Relaxed structures: Ga4As3P

In Ga4As3P, every As atom was replaced by N or Sb. Each began in the structure of Ga4As3P, and the atoms and the lattice relaxed within its symmetry.

Ga4Sb3P (P-43m), held on the lattice of Ga4As3P, relaxed in PBE (Quantum ESPRESSO):
{"group": "P-43m", "cell": {"a": 5.684}, "sites": [["Ga", "4e", 0.2346, 0.2346, 0.2346], ["P", "1a", 0, 0, 0], ["Sb", "3c", 0, 0.5, 0.5]]}
